Relaxed structures: Ti4SnTe8

In Ti4SnTe8, one Te atom in 16 (4-fold site) was replaced by Se or Sb. All runs used one cell of 26 atoms, in which the atoms and the lattice relaxed.

Ti4SnTe8 (R-3m), relaxed in r2SCAN:
{"group": "R-3m", "cell": {"a": 7.695, "c": 22.861}, "sites": [["Sn", "3b", 0, 0, 0.5], ["Te", "6c", 0, 0, 0.2596], ["Te", "18h", 0.0025, 0.5012, 0.7407], ["Ti", "3a", 0, 0, 0], ["Ti", "9e", 0, 0.5, 0]]}

Ti4SnTe8 (R-3m), relaxed in PBEsol:
{"group": "R-3m", "cell": {"a": 7.488, "c": 22.992}, "sites": [["Sn", "3b", 0, 0, 0.5], ["Te", "6c", 0, 0, 0.2589], ["Te", "18h", 0.0029, 0.5014, 0.7411], ["Ti", "3a", 0, 0, 0], ["Ti", "9e", 0, 0.5, 0]]}

Ti4SnTe8 (R-3m), relaxed in r2SCAN+D3(BJ)-ATM:
{"group": "R-3m", "cell": {"a": 7.654, "c": 22.389}, "sites": [["Sn", "3b", 0, 0, 0.5], ["Te", "6c", 0, 0, 0.2577], ["Te", "18h", 0.0046, 0.5023, 0.7423], ["Ti", "3a", 0, 0, 0], ["Ti", "9e", 0, 0.5, 0]]}

Se substituting for Te (4-fold site) in Ti4SnTe8 (R-3m), 1 in 16, relaxed in r2SCAN:
26
Lattice="3.832 6.6373 0 3.8256 -6.6335 -0.0901 -3.6371 2.0999 -15.0751" pbc="T T T"
Te 0.152 -2.317 -13.483
Te 2.083 1.027 -13.483
Te -1.775 1.025 -13.433
Te 0.156 4.335 -13.441
Sn 0.206 -0.119 -11.331
Te 3.973 2.131 -9.251
Te 2.068 -1.194 -9.177
Te 0.118 2.144 -9.22
Te 2.034 5.463 -9.22
Ti -1.757 1.014 -7.469
Ti 2.058 1.083 -7.519
Ti 0.227 4.294 -7.479
Ti 3.923 4.314 -7.519
Se 2.08 3.224 -6.076
Te 2.104 -3.41 -5.85
Te 4.005 -0.117 -5.85
Te 0.184 -0.106 -5.825
Sn 3.77 2.248 -3.929
Te 3.752 -2.166 -1.779
Te 5.684 1.143 -1.778
Te 1.824 1.146 -1.744
Te 3.751 4.484 -1.744
Ti 5.687 -3.284 -0.119
Ti 3.767 0.033 -0.075
Ti 7.611 0.031 -0.124
Ti 5.687 3.358 -0.075

Se substituting for Te (4-fold site) in Ti4SnTe8 (R-3m), 1 in 16, relaxed in PBEsol:
26
Lattice="3.7302 6.461 0 3.7254 -6.4582 -0.0935 -3.5352 2.041 -15.1082" pbc="T T T"
Te 0.152 -2.257 -13.513
Te -1.73 0.999 -13.467
Te 2.031 0.997 -13.513
Te 0.154 4.218 -13.47
Sn 0.181 -0.105 -11.367
Te 3.883 2.066 -9.275
Te 2.024 -1.169 -9.219
Te 0.132 2.08 -9.231
Te 1.995 5.307 -9.231
Ti -1.7 0.981 -7.469
Ti 2.027 1.029 -7.517
Ti 0.207 4.188 -7.487
Ti 3.853 4.191 -7.517
Se 2.023 3.14 -6.074
Te 2.079 -3.33 -5.826
Te 0.2 -0.116 -5.796
Te 3.924 -0.136 -5.826
Sn 3.63 2.212 -3.938
Te 3.644 -2.104 -1.826
Te 1.76 1.114 -1.778
Te 5.53 1.114 -1.82
Te 3.645 4.379 -1.778
Ti 5.53 -3.193 -0.142
Ti 3.665 0.036 -0.094
Ti 7.395 0.038 -0.136
Ti 5.532 3.27 -0.094

Se substituting for Te (4-fold site) in Ti4SnTe8 (R-3m), 1 in 16, relaxed in r2SCAN+D3(BJ)-ATM:
26
Lattice="3.8115 6.6018 0 3.8019 -6.5962 -0.0844 -3.6235 2.092 -14.7896" pbc="T T T"
Te 0.141 -2.313 -13.189
Te 2.073 1.034 -13.189
Te -1.785 1.031 -13.146
Te 0.146 4.317 -13.143
Sn 0.186 -0.107 -11.117
Te 0.121 2.148 -9.076
Te 3.954 2.118 -9.115
Te 2.012 5.423 -9.076
Te 2.066 -1.193 -9.04
Ti 2.05 1.068 -7.378
Ti 3.912 4.292 -7.378
Ti -1.746 1.008 -7.329
Ti 0.212 4.279 -7.333
Se 2.058 3.213 -5.938
Te 2.105 -3.389 -5.699
Te 0.186 -0.107 -5.674
Te 3.987 -0.128 -5.699
Sn 3.714 2.257 -3.854
Te 3.73 -2.154 -1.781
Te 5.659 1.134 -1.776
Te 1.803 1.134 -1.742
Te 3.731 4.474 -1.742
Ti 5.652 -3.263 -0.111
Ti 3.746 0.036 -0.07
Ti 7.559 0.037 -0.117
Ti 5.654 3.339 -0.07

Sb substituting for Te (4-fold site) in Ti4SnTe8 (R-3m), 1 in 16, relaxed in r2SCAN:
26
Lattice="3.8468 6.6628 0 3.8526 -6.6662 0.0023 -3.8552 2.2258 -15.2114" pbc="T T T"
Ti -1.895 -1.142 -15.198
Ti 0.042 2.213 -15.198
Ti -1.912 5.546 -15.198
Te 0.024 -2.25 -13.493
Te -1.935 1.117 -13.538
Te 1.961 1.104 -13.493
Te 0.019 4.431 -13.51
Sn -0.038 0.022 -11.386
Te 1.942 -1.121 -9.314
Te 0.003 2.246 -9.293
Te 3.859 2.214 -9.299
Te 1.904 5.537 -9.293
Ti 0.009 -2.228 -7.616
Ti 3.844 -2.219 -7.597
Ti 1.934 1.107 -7.616
Ti 5.765 1.113 -7.604
Te 1.937 -3.34 -5.907
Te 0.003 -0.002 -5.93
Te 3.861 -0.008 -5.907
Sb 1.86 3.368 -5.943
Sn 3.614 2.355 -3.904
Te 3.881 -2.241 -1.671
Te 1.937 1.078 -1.664
Te 5.797 1.095 -1.694
Te 3.881 4.447 -1.664
Ti 7.674 0.011 0

Sb substituting for Te (4-fold site) in Ti4SnTe8 (R-3m), 1 in 16, relaxed in PBEsol:
26
Lattice="3.7461 6.4884 0 3.7492 -6.4902 0.0006 -3.7493 2.1647 -15.2298" pbc="T T T"
Ti -1.847 -1.107 -15.22
Ti 0.035 2.154 -15.22
Ti -1.86 5.4 -15.221
Te 0.021 -2.196 -13.502
Te -1.889 1.091 -13.537
Te 1.913 1.079 -13.502
Te 0.017 4.316 -13.509
Sn -0.029 0.017 -11.4
Te 1.899 -1.096 -9.335
Te 0.008 2.195 -9.32
Te 3.756 2.157 -9.334
Te 1.849 5.385 -9.32
Ti 0.011 -2.164 -7.627
Ti 1.88 1.073 -7.627
Ti 5.606 1.089 -7.617
Ti 0.006 4.322 -7.6
Te 1.891 -3.251 -5.898
Te 0.003 -0.002 -5.915
Te 3.761 -0.013 -5.898
Sb 1.812 3.28 -5.915
Sn 3.568 2.266 -3.887
Te 3.773 -2.178 -1.702
Te 1.877 1.05 -1.689
Te 5.638 1.07 -1.721
Te 3.775 4.338 -1.689
Ti 7.476 0.009 -0.005

Sb substituting for Te (4-fold site) in Ti4SnTe8 (R-3m), 1 in 16, relaxed in r2SCAN+D3(BJ)-ATM:
26
Lattice="3.825 6.6251 0 3.8298 -6.6278 0.0004 -3.8292 2.2108 -14.9387" pbc="T T T"
Ti -1.88 -1.138 -14.928
Ti 0.045 2.197 -14.928
Ti -1.897 5.512 -14.926
Te -1.932 1.115 -13.27
Te 0.028 -2.25 -13.223
Te 1.963 1.101 -13.223
Te 0.024 4.403 -13.231
Sn -0.036 0.021 -11.186
Te 1.941 -1.12 -9.177
Te 0.004 2.245 -9.156
Te 3.837 2.201 -9.172
Te 1.883 5.499 -9.156
Ti 0.008 -2.215 -7.479
Ti 3.823 -2.207 -7.459
Ti 1.922 1.1 -7.479
Ti 5.731 1.108 -7.468
Te 1.937 -3.317 -5.768
Te 0.004 -0.002 -5.784
Te 3.841 -0.019 -5.768
Sb 1.842 3.353 -5.805
Sn 3.615 2.33 -3.823
Te 3.86 -2.229 -1.684
Te 1.916 1.065 -1.665
Te 5.765 1.088 -1.705
Te 3.861 4.434 -1.665
Ti 7.628 0.012 -0.006
